InGaAlBSb4 (I-4)

InGaAlBSb4 was built from Ga2AlBP4 (I-42m; itself made from GaP by substitution) by replacing 50% of the Ga by In in an ordered pattern, then replacing P by Sb.

r2SCAN: meta-GGA DFT (our DFT code), gave the structure
HSE06: hybrid DFT (our DFT code), at the r2SCAN geometry
PBEsol: plane-wave DFT (our DFT code), relaxed for itself

Computing times, on virtual CPUs of a shared AMD EPYC server
Method | k-points | One run
r2SCAN (our DFT code) | 6×6×6 | 96 s on 1 CPU
PBEsol (our DFT code) | 6×6×6 | 55 s on 1 CPU
SCAN (VASP) | 6×6×6 | not given
PBE0 (VASP) | 4×4×4 | not given
HSE06 (our DFT code) | 4×4×4 | 74 s on 2 CPUs
One run is the wall time to compute the 8-atom cell from scratch, at fixed geometry with those k-points, plus any analysis of its bands, orbitals and charges, which differs between methods.

Spin-orbit coupling is left out of the properties listed below, though the crystal holds Sb. The hardness isn't simulated, but is estimated as 0.151 times the shear modulus, by Teter's empirical rule. In tests on known covalent crystals, that was typically within 20% of the measured hardness, and at times 50% off. It leaves out the hardening of real samples by alloying, dopants and other defects.

The crystal is tetragonal (I-4). Its primitive cell in extended XYZ format, in Å:
8
Lattice="-3.0194 3.0194 5.9972 3.0194 -3.0194 5.9972 3.0194 3.0194 -5.9972" pbc="T T T"
B 0 0 0
Al 0 0 5.997
Sb 1.61 1.74 7.34
Sb 1.409 1.28 1.343
Sb 1.28 4.629 -1.343
Sb 1.74 -1.61 4.654
In 0 3.019 2.999
Ga 3.019 0 2.999

Band gap (eV): r2SCAN gives 0.68, HSE06 gives 0.98, PBEsol gives 0.39
Formation energy (eV/atom): r2SCAN gives −0.013, PBEsol gives 0.094
Volume per atom (Å³): r2SCAN gives 27.34, PBEsol gives 26.91
Bulk modulus (GPa): PBEsol gives 59
Vickers hardness estimate (GPa): PBEsol gives 5.0

In r2SCAN the gap is nearly direct; the valence edge is mainly Sb p; the conduction edge is mainly Sb p, In s and Ga s. PBE0 typically makes a semiconductor's gap 0.5 eV too wide. The hybrid PBE0 in the program VASP disagrees on the band gap, giving 1.57 eV.

At 0 K, r2SCAN finds no imaginary vibration at the zone centre.